Relaxed structures: ScBi3O6

Films of ScBi3O6 with (010) faces were cut to different thicknesses. Each has the bulk's composition, and bare surfaces. Indices refer to the conventional cell of the ordered crystal (P21/c). The in-plane lattice was held at the bulk's, and all atoms relaxed.

ScBi3O6 (P21/c), relaxed in LDA (CP2K):
{"group": "P2_1/c", "cell": {"a": 5.648, "b": 6.157, "c": 9.864, "beta": 123.9}, "sites": [["Bi", "2a", 0, 0, 0], ["Bi", "4e", 0.2315, 0.5389, 0.242], ["O", "4e", 0.1285, 0.6626, 0.9482], ["O", "4e", 0.2765, 0.2032, 0.9269], ["O", "4e", 0.4072, 0.5606, 0.7658], ["Sc", "2d", 0.5, 0, 0.5]]}

The (010) surface of ScBi3O6 (P21/c), 6.2 Å film, relaxed in HSE06 (our DFT code):
20
Lattice="5.6654 0.0019 0 -0.1161 8.2924 0 0 0 18.5522" pbc="T T F"
O 0.839 3.495 6.747
O 0.96 0.314 7.015
O 3.581 1.858 7.357
Bi 2.68 3.972 7.518
Bi -0.079 6.504 7.466
Sc 2.715 0.132 8.037
Bi 0.008 1.948 7.991
O 1.932 6.342 7.959
O 4.841 4.962 8.862
O 4.662 7.797 8.978
O 1.887 3.649 9.575
O 2.066 0.815 9.69
Sc 5.49 4.279 10.515
O 4.823 2.196 10.593
Bi 2.782 6.096 10.561
Bi 5.454 8.119 11.035
Bi 2.812 2.359 11.086
O 0.691 6.004 11.196
O 3.734 4.462 11.538
O 3.614 7.642 11.805

The (010) surface of ScBi3O6 (P21/c), 6.2 Å film, relaxed in PBEsol (our DFT code):
20
Lattice="5.6661 0 0 -0.1189 8.2618 0 0 0 18.5522" pbc="T T F"
O 0.783 3.626 6.824
O 1.004 0.244 6.964
O 3.568 1.853 7.38
Bi -0.043 6.425 7.458
Bi 2.702 3.981 7.563
Sc 2.731 0.12 8.035
Bi 0.03 1.913 7.993
O 1.973 6.29 8.063
O 4.746 4.955 8.914
O 4.636 7.772 8.928
O 1.972 0.824 9.638
O 1.863 3.641 9.624
O 4.866 2.159 10.489
Sc 5.504 4.251 10.517
Bi 2.804 6.044 10.559
Bi 5.475 8.112 10.989
Bi 2.85 2.294 11.094
O 0.675 5.984 11.172
O 3.777 4.375 11.588
O 3.557 7.757 11.729

The (010) surface of ScBi3O6 (P21/c), 6.2 Å film, relaxed in r2SCAN (our DFT code):
20
Lattice="5.676 0.0025 0 -0.1155 8.307 0 0 0 18.5522" pbc="T T F"
O 0.823 3.537 6.757
O 0.974 0.298 7.003
O 3.583 1.862 7.366
Bi 2.694 3.989 7.513
Bi -0.072 6.508 7.458
Sc 2.73 0.128 8.038
Bi 0.017 1.95 7.998
O 1.948 6.339 7.981
O 4.825 4.968 8.87
O 4.662 7.811 8.972
O 1.882 3.657 9.58
O 2.045 0.814 9.682
Sc 5.511 4.283 10.514
O 4.843 2.187 10.571
Bi 2.797 6.105 10.554
Bi 5.474 8.144 11.039
Bi 2.824 2.356 11.095
O 0.688 6.014 11.186
O 3.754 4.453 11.549
O 3.603 7.692 11.795

The (010) surface of ScBi3O6 (P21/c), 6.2 Å film, relaxed in r2SCAN+rVV10 (our DFT code):
20
Lattice="5.6601 -0.0001 0 -0.1189 8.2661 0 0 0 18.5522" pbc="T T F"
O 0.808 3.55 6.773
O 0.974 0.289 6.998
O 3.574 1.852 7.373
Bi 2.694 3.979 7.514
Bi -0.077 6.463 7.459
Sc 2.727 0.119 8.035
Bi 0.023 1.942 8.004
O 1.941 6.297 7.992
O 4.794 4.935 8.878
O 4.647 7.77 8.973
O 1.877 3.637 9.579
O 2.023 0.802 9.674
Sc 5.498 4.252 10.517
Bi 2.793 6.075 10.548
O 4.831 2.164 10.56
Bi 5.464 8.112 11.038
Bi 2.813 2.33 11.094
O 0.684 5.985 11.179
O 3.745 4.422 11.554
O 3.579 7.683 11.779

The (010) surface of ScBi3O6 (P21/c), 6.2 Å film, relaxed in LDA (CP2K):
20
Lattice="5.6478 -0.0078 0 -0.1299 8.1846 0 0 0 18.5522" pbc="T T F"
O 1.036 0.211 6.947
O 0.75 3.668 6.876
O 3.537 1.832 7.404
Bi -0.046 6.329 7.456
Bi 2.7 3.966 7.558
Sc 2.73 0.098 8.037
Bi 0.027 1.866 7.994
O 1.975 6.218 8.09
O 4.689 4.892 8.938
O 4.609 7.721 8.897
O 1.93 0.803 9.614
O 1.85 3.632 9.655
O 4.864 2.122 10.462
Sc 5.489 4.187 10.515
Bi 2.786 5.955 10.558
Bi 5.459 8.054 10.994
Bi 2.843 2.233 11.096
O 0.648 5.928 11.148
O 3.795 4.299 11.605
O 3.509 7.756 11.676

The (010) surface of ScBi3O6 (P21/c), 9.2 Å film, relaxed in HSE06 (our DFT code):
30
Lattice="5.6654 0.0019 0 -0.1161 8.2924 0 0 0 21.6341" pbc="T T F"
O 0.788 0.204 6.942
O 0.653 3.627 6.889
O 3.333 1.886 7.36
Bi 2.541 3.99 7.596
Bi 5.4 6.303 7.556
Bi 5.453 1.869 7.902
Sc 2.518 0.071 7.964
O 1.756 6.313 8.148
O 4.348 7.78 8.753
O 4.702 4.989 9.163
O 1.865 0.704 9.682
O 1.882 3.774 9.685
O 4.807 2.221 10.392
Bi 2.812 6.022 10.495
Bi 0 0 10.817
Sc -0.058 4.146 10.817
Bi 2.737 2.273 11.14
O 0.742 6.073 11.242
O 3.667 4.52 11.949
O 3.684 7.59 11.952
O 0.847 3.305 12.471
O 1.201 0.515 12.881
O 3.793 1.981 13.486
Bi 0.096 6.425 13.732
Sc 3.032 8.223 13.67
Bi 3.008 4.305 14.038
Bi 0.149 1.991 14.078
O 2.216 6.408 14.274
O 4.896 4.667 14.745
O 4.762 8.09 14.692

The (010) surface of ScBi3O6 (P21/c), 9.2 Å film, relaxed in PBEsol (our DFT code):
30
Lattice="5.6661 0 0 -0.1189 8.2618 0 0 0 21.6341" pbc="T T F"
O 0.769 0.119 6.947
O 0.569 3.743 6.976
O 3.285 1.884 7.369
Bi 5.4 6.28 7.536
Bi 2.523 4.022 7.623
Bi 5.411 1.86 7.934
Sc 2.502 0.077 7.97
O 1.773 6.273 8.186
O 4.307 7.765 8.775
O 4.627 5.001 9.213
O 1.827 0.727 9.658
O 1.851 3.807 9.716
O 4.857 2.217 10.303
Bi 2.824 5.996 10.471
Bi 0 0 10.817
Sc -0.059 4.131 10.817
Bi 2.723 2.266 11.163
O 0.69 6.045 11.331
O 3.697 4.455 11.918
O 3.72 7.535 11.976
O 0.921 3.261 12.421
O 1.24 0.496 12.859
O 3.774 1.989 13.448
Bi 0.136 6.402 13.7
Sc 3.046 8.185 13.664
Bi 3.024 4.24 14.011
Bi 0.147 1.981 14.098
O 2.262 6.377 14.265
O 4.978 4.518 14.658
O 4.778 8.142 14.687

The (010) surface of ScBi3O6 (P21/c), 9.2 Å film, relaxed in r2SCAN (our DFT code):
30
Lattice="5.676 0.0025 0 -0.1155 8.307 0 0 0 21.6341" pbc="T T F"
O 0.774 0.178 6.947
O 0.617 3.687 6.91
O 3.316 1.893 7.365
Bi 5.404 6.322 7.538
Bi 2.536 4.021 7.595
Bi 5.444 1.888 7.912
Sc 2.516 0.073 7.961
O 1.76 6.315 8.156
O 4.336 7.793 8.764
O 4.682 5.006 9.174
O 1.864 0.706 9.679
O 1.868 3.792 9.689
O 4.836 2.228 10.36
Bi 2.825 6.036 10.489
Bi 0 0 10.817
Sc -0.058 4.153 10.817
Bi 2.736 2.274 11.145
O 0.724 6.081 11.274
O 3.692 4.517 11.945
O 3.697 7.603 11.955
O 0.878 3.303 12.46
O 1.224 0.516 12.87
O 3.801 1.994 13.478
Bi 0.117 6.422 13.722
Sc 3.045 8.236 13.673
Bi 3.025 4.288 14.039
Bi 0.157 1.987 14.096
O 2.245 6.417 14.269
O 4.944 4.623 14.724
O 4.787 8.131 14.687

The (010) surface of ScBi3O6 (P21/c), 9.2 Å film, relaxed in r2SCAN+rVV10 (our DFT code):
30
Lattice="5.6601 -0.0001 0 -0.1189 8.2661 0 0 0 21.6341" pbc="T T F"
O 0.612 3.689 6.919
O 0.773 0.177 6.954
O 3.319 1.887 7.379
Bi 5.387 6.282 7.536
Bi 2.54 4.014 7.603
Bi 5.441 1.889 7.93
Sc 2.518 0.07 7.962
O 1.755 6.279 8.164
O 4.323 7.745 8.774
O 4.658 4.963 9.169
O 1.868 0.692 9.682
O 1.859 3.77 9.687
O 4.826 2.212 10.368
Bi 2.816 6.012 10.486
Bi 0 0 10.817
Sc -0.059 4.133 10.817
Bi 2.726 2.254 11.148
O 0.715 6.054 11.266
O 3.683 4.496 11.947
O 3.673 7.574 11.952
O 0.883 3.303 12.465
O 1.219 0.521 12.86
O 3.787 1.987 13.47
Bi 0.1 6.377 13.704
Sc 3.023 8.196 13.672
Bi 3.001 4.252 14.031
Bi 0.154 1.984 14.098
O 2.223 6.379 14.255
O 4.929 4.577 14.715
O 4.769 8.089 14.68

The (010) surface of ScBi3O6 (P21/c), 9.2 Å film, relaxed in LDA (CP2K):
30
Lattice="5.6478 -0.0078 0 -0.1299 8.1846 0 0 0 21.6341" pbc="T T F"
O 0.814 0.105 6.919
O 0.574 3.749 6.991
O 3.276 1.867 7.382
Bi 5.393 6.193 7.528
Bi 2.541 3.996 7.612
Bi 5.416 1.809 7.929
Sc 2.513 0.067 7.967
O 1.789 6.214 8.186
O 4.31 7.727 8.751
O 4.609 4.935 9.216
O 1.807 0.723 9.628
O 1.838 3.79 9.728
O 4.841 2.195 10.305
Bi 2.789 5.925 10.48
Bi 0 0 10.817
Sc -0.065 4.092 10.817
Bi 2.728 2.251 11.154
O 0.676 5.982 11.329
O 3.68 4.386 11.906
O 3.711 7.454 12.006
O 0.909 3.242 12.418
O 1.208 0.45 12.883
O 3.729 1.963 13.448
Bi 0.102 6.368 13.705
Sc 3.005 8.11 13.667
Bi 2.977 4.181 14.022
Bi 0.124 1.984 14.106
O 2.242 6.31 14.252
O 4.944 4.428 14.643
O 4.703 8.072 14.715

The (010) surface of ScBi3O6 (P21/c), 12.3 Å film, relaxed in r2SCAN+rVV10 (our DFT code):
40
Lattice="5.6601 -0.0001 0 -0.1189 8.2661 0 0 0 24.716" pbc="T T F"
O 0.86 0.231 6.943
O 0.7 3.685 6.88
O 3.398 1.909 7.436
Bi 5.462 6.298 7.497
Bi 2.608 4.066 7.61
Bi 5.53 1.911 7.906
Sc 2.599 0.071 7.974
O 1.827 6.291 8.123
O 4.386 7.76 8.69
O 4.804 5.009 9.162
O 1.942 3.765 9.662
O 2.002 0.575 9.779
O 4.971 2.195 10.446
Bi 2.949 6.113 10.586
Sc 0.073 4.171 10.769
Bi -0.052 8.263 10.823
Bi 2.885 2.252 11.102
O 0.856 6.049 11.332
O 3.841 4.502 11.842
O 3.77 7.542 12.169
O 0.999 3.409 12.547
O 1.071 0.369 12.874
O 3.746 1.916 13.384
Bi -0.005 6.385 13.614
Sc 2.963 0.038 13.947
Bi 2.838 4.13 13.893
Bi 0.178 1.98 14.13
O 2.082 6.328 14.27
O 4.773 4.708 14.937
O 4.713 7.898 15.054
O 2.033 0.876 15.554
O 1.615 3.627 16.026
O 4.716 2.158 16.593
Sc 5.37 4.204 16.742
Bi 2.64 6.044 16.81
Bi 5.378 8.199 17.106
Bi 2.691 2.165 17.219
O 0.508 6.042 17.28
O 3.631 4.364 17.773
O 3.471 7.818 17.836

The (010) surface of ScBi3O6 (P21/c), 12.3 Å film, relaxed in LDA (CP2K):
40
Lattice="5.6478 -0.0078 0 -0.1299 8.1846 0 0 0 24.716" pbc="T T F"
O 0.91 0.137 6.923
O 0.659 3.774 6.978
O 3.321 1.897 7.475
Bi 5.479 6.204 7.5
Bi 2.623 4.055 7.614
Bi 5.485 1.831 7.898
Sc 2.584 0.065 8.009
O 1.872 6.225 8.181
O 4.384 7.75 8.683
O 4.728 4.979 9.202
O 1.955 3.827 9.707
O 1.915 0.567 9.761
O 5.005 2.185 10.3
Bi 2.925 5.99 10.555
Sc 0.071 4.114 10.765
Bi -0.086 8.172 10.811
Bi 2.884 2.276 11.116
O 0.809 5.984 11.341
O 3.855 4.377 11.825
O 3.801 7.363 12.297
O 1.042 3.275 12.419
O 1.096 0.288 12.891
O 3.698 1.888 13.375
Bi -0.005 6.372 13.6
Bi 2.803 4.076 13.905
Sc 2.96 0.017 13.951
Bi 0.166 1.901 14.161
O 2.116 6.281 14.416
O 4.674 4.656 14.955
O 4.714 7.915 15.009
O 1.97 0.89 15.514
O 1.625 3.661 16.033
O 4.761 2.128 16.535
Sc 5.343 4.153 16.707
Bi 2.596 5.927 16.818
Bi 5.381 8.143 17.102
Bi 2.72 2.116 17.216
O 0.432 5.993 17.241
O 3.418 7.862 17.738
O 3.669 4.225 17.793
